Relaxed structures: VMo

The outermost plane of Mo on both faces of a (001) film of VMo was replaced by Cr, W or Re. The film has 8 atoms in its cell. They relaxed, at the in-plane lattice that an earlier step gave it.

A (001) film of VMo, about 12 Å thick ({100} on the underlying cubic axes), relaxed in PBEsol (our DFT code):
8
Lattice="3.0424 0 0 0 3.0424 0 0 0 23.5838" pbc="T T F"
Mo 1.521 0 6.651
V 0 1.521 7.988
V 1.521 0 9.474
Mo 0 1.521 11.024
Mo 1.521 0 12.56
V 0 1.521 14.11
V 1.521 0 15.595
Mo 0 1.521 16.933

A (001) film of VMo, about 12 Å thick ({100} on the underlying cubic axes), relaxed in SOGGA (VASP):
8
Lattice="3.0424 0 0 0 3.0424 0 0 0 23.5838" pbc="T T F"
Mo 1.521 0 6.66
V 0 1.521 7.999
V 1.521 0 9.479
Mo 0 1.521 11.025
Mo 1.521 0 12.558
V 0 1.521 14.105
V 1.521 0 15.585
Mo 0 1.521 16.924

A (001) film of VMo, about 12 Å thick ({100} on the underlying cubic axes), relaxed in LDA (GPAW):
8
Lattice="3.0424 0 0 0 3.0424 0 0 0 23.5838" pbc="T T F"
Mo 1.521 0 6.74
V 0 1.521 8.041
V 1.521 0 9.513
Mo 0 1.521 11.028
Mo 1.521 0 12.555
V 0 1.521 14.071
V 1.521 0 15.542
Mo 0 1.521 16.844

A (001) film of VMo, about 12 Å thick ({100} on the underlying cubic axes), relaxed in r2SCAN (VASP):
8
Lattice="3.0424 0 0 0 3.0424 0 0 0 23.5838" pbc="T T F"
Mo 1.521 0 6.573
V 0 1.521 7.936
V 1.521 0 9.44
Mo 0 1.521 11.013
Mo 1.521 0 12.571
V 0 1.521 14.143
V 1.521 0 15.647
Mo 0 1.521 17.01

A (001) film of VMo, about 12 Å thick ({100} on the underlying cubic axes), with Cr for the outermost Mo, spin-polarized, relaxed in PBEsol (our DFT code) (doubtful):
8
Lattice="3.0424 0 0 0 3.0424 0 0 0 23.2824" pbc="T T F"
Cr 1.521 0 6.625
V 0 1.521 7.852
V 1.521 0 9.354
Mo 0 1.521 10.857
Mo 1.521 0 12.425
V 0 1.521 13.928
V 1.521 0 15.431
Cr 0 1.521 16.657

A (001) film of VMo, about 12 Å thick ({100} on the underlying cubic axes), with Cr for the outermost Mo, spin-polarized, relaxed in SOGGA (VASP) (doubtful):
8
Lattice="3.0424 0 0 0 3.0424 0 0 0 23.2824" pbc="T T F"
Cr 1.521 0 6.627
V 0 1.521 7.862
V 1.521 0 9.359
Mo 0 1.521 10.86
Mo 1.521 0 12.423
V 0 1.521 13.924
V 1.521 0 15.42
Cr 0 1.521 16.655

A (001) film of VMo, about 12 Å thick ({100} on the underlying cubic axes), with Cr for the outermost Mo, spin-polarized, relaxed in LDA (GPAW):
8
Lattice="3.0424 0 0 0 3.0424 0 0 0 23.2824" pbc="T T F"
Cr 1.521 0 6.744
V 0 1.521 7.894
V 1.521 0 9.386
Mo 0 1.521 10.865
Mo 1.521 0 12.417
V 0 1.521 13.896
V 1.521 0 15.388
Cr 0 1.521 16.538

A (001) film of VMo, about 12 Å thick ({100} on the underlying cubic axes), with Cr for the outermost Mo, spin-polarized, relaxed in r2SCAN (VASP) (doubtful):
8
Lattice="3.0424 0 0 0 3.0424 0 0 0 23.2824" pbc="T T F"
Cr 1.521 0 6.39
V 0 1.521 7.827
V 1.521 0 9.319
Mo 0 1.521 10.842
Mo 1.521 0 12.441
V 0 1.521 13.963
V 1.521 0 15.455
Cr 0 1.521 16.892

A (001) film of VMo, about 12 Å thick ({100} on the underlying cubic axes), with W for the outermost Mo, relaxed in PBEsol (our DFT code):
8
Lattice="3.0424 0 0 0 3.0424 0 0 0 23.2824" pbc="T T F"
W 1.521 0 6.503
V 0 1.521 7.845
V 1.521 0 9.324
Mo 0 1.521 10.874
Mo 1.521 0 12.409
V 0 1.521 13.958
V 1.521 0 15.437
W 0 1.521 16.779

A (001) film of VMo, about 12 Å thick ({100} on the underlying cubic axes), with W for the outermost Mo, relaxed in SOGGA (VASP):
8
Lattice="3.0424 0 0 0 3.0424 0 0 0 23.2824" pbc="T T F"
W 1.521 0 6.512
V 0 1.521 7.856
V 1.521 0 9.33
Mo 0 1.521 10.875
Mo 1.521 0 12.407
V 0 1.521 13.953
V 1.521 0 15.426
W 0 1.521 16.77

A (001) film of VMo, about 12 Å thick ({100} on the underlying cubic axes), with W for the outermost Mo, relaxed in LDA (GPAW):
8
Lattice="3.0424 0 0 0 3.0424 0 0 0 23.2824" pbc="T T F"
W 1.521 0 6.595
V 0 1.521 7.895
V 1.521 0 9.363
Mo 0 1.521 10.88
Mo 1.521 0 12.403
V 0 1.521 13.919
V 1.521 0 15.387
W 0 1.521 16.688

A (001) film of VMo, about 12 Å thick ({100} on the underlying cubic axes), with W for the outermost Mo, relaxed in r2SCAN (VASP):
8
Lattice="3.0424 0 0 0 3.0424 0 0 0 23.2824" pbc="T T F"
W 1.521 0 6.427
V 0 1.521 7.792
V 1.521 0 9.291
Mo 0 1.521 10.861
Mo 1.521 0 12.422
V 0 1.521 13.991
V 1.521 0 15.49
W 0 1.521 16.856

A (001) film of VMo, about 12 Å thick ({100} on the underlying cubic axes), with Re for the outermost Mo, relaxed in PBEsol (our DFT code):
8
Lattice="3.0424 0 0 0 3.0424 0 0 0 23.2824" pbc="T T F"
Re 1.521 0 6.576
V 0 1.521 7.835
V 1.521 0 9.359
Mo 0 1.521 10.853
Mo 1.521 0 12.43
V 0 1.521 13.923
V 1.521 0 15.447
Re 0 1.521 16.707

A (001) film of VMo, about 12 Å thick ({100} on the underlying cubic axes), with Re for the outermost Mo, relaxed in SOGGA (VASP):
8
Lattice="3.0424 0 0 0 3.0424 0 0 0 23.2824" pbc="T T F"
Re 1.521 0 6.588
V 0 1.521 7.846
V 1.521 0 9.363
Mo 0 1.521 10.856
Mo 1.521 0 12.427
V 0 1.521 13.919
V 1.521 0 15.437
Re 0 1.521 16.694

A (001) film of VMo, about 12 Å thick ({100} on the underlying cubic axes), with Re for the outermost Mo, relaxed in LDA (GPAW):
8
Lattice="3.0424 0 0 0 3.0424 0 0 0 23.2824" pbc="T T F"
Re 1.521 0 6.661
V 0 1.521 7.885
V 1.521 0 9.396
Mo 0 1.521 10.859
Mo 1.521 0 12.423
V 0 1.521 13.887
V 1.521 0 15.398
Re 0 1.521 16.622

A (001) film of VMo, about 12 Å thick ({100} on the underlying cubic axes), with Re for the outermost Mo, relaxed in r2SCAN (VASP):
8
Lattice="3.0424 0 0 0 3.0424 0 0 0 23.2824" pbc="T T F"
Re 1.521 0 6.504
V 0 1.521 7.778
V 1.521 0 9.327
Mo 0 1.521 10.843
Mo 1.521 0 12.44
V 0 1.521 13.955
V 1.521 0 15.504
Re 0 1.521 16.779
